Ta4WMoCu2 (Amm2)

This crystal was built from Ta4WMoRu2 (Amm2; itself made from TaRu by substitution) by replacing Ru by Cu.

The geometry is from r2SCAN (our DFT code, 500 eV cutoff) under symmetry constraints. Values from PBEsol (our DFT code) follow a separate relaxation.

Computing times, on virtual CPUs of a shared AMD EPYC server
Method | k-points | One run
r2SCAN (our DFT code) | 12×7×7 | 1.9 min on 1 CPU
PBEsol (our DFT code) | 12×7×7 | 98 s on 1 CPU
LAK (VASP) | 12×7×7 | not given
HSE06 (our DFT code) | 10×6×6 | 75 s on 8 CPUs
HSE12s+SOC (our DFT code) | 10×6×6 | 5.3 min on 16 CPUs
One run is the wall time to compute the 8-atom cell from scratch, at fixed geometry with those k-points, plus any analysis of its bands, orbitals and charges, which differs between methods.

The resistivity is only the part that phonons cause in a perfect, ordered crystal, by the Boltzmann equation with harmonic phonons and no thermal expansion. In tests, half of 74 compounds measured 1.1 to 2 times r2SCAN's value, or 1.2 to 2.1 times PBEsol's, in part from their defects. A quarter measured more, carbides often several times as much, and a few about a third less than was computed. Spin-orbit coupling is left out, and can matter with Ta or W: in tests with Ta, W, Re, Ir and Pt, leaving it out put the resistivity 4 to 36% low. The mean over directions is the inverse of the mean conductivity, and is near a polycrystal's value.

The crystal is orthorhombic (Amm2). Its primitive cell in extended XYZ format, in Å:
8
Lattice="3.2693 0 0 0 3.0439 6.3927 0 -3.0439 6.3927" pbc="T T T"
Mo 0 0 9.597
Cu 0 0 12.746
Cu 0 0 3.236
Ta 1.635 1.534 7.994
Ta 1.635 -1.526 4.792
Ta 1.635 -1.534 7.994
Ta 1.635 1.526 4.792
W 0 0 6.382

Property | Method and value
Formation energy (eV/atom) | r2SCAN gives 0.022, PBEsol gives 0.026
Volume per atom (Å³) | r2SCAN gives 15.90, PBEsol gives 15.63
Resistivity from phonons at 300 K (mean over directions), in μΩ cm | r2SCAN gives 34.1, PBEsol gives 31.8
Bulk modulus (GPa) | PBEsol gives 221

It has no band gap in r2SCAN. It has none in HSE06 or HSE12s+SOC either.

At 0 K, r2SCAN finds no imaginary vibration in a supercell of 128 atoms. In r2SCAN it is unstable against its elements.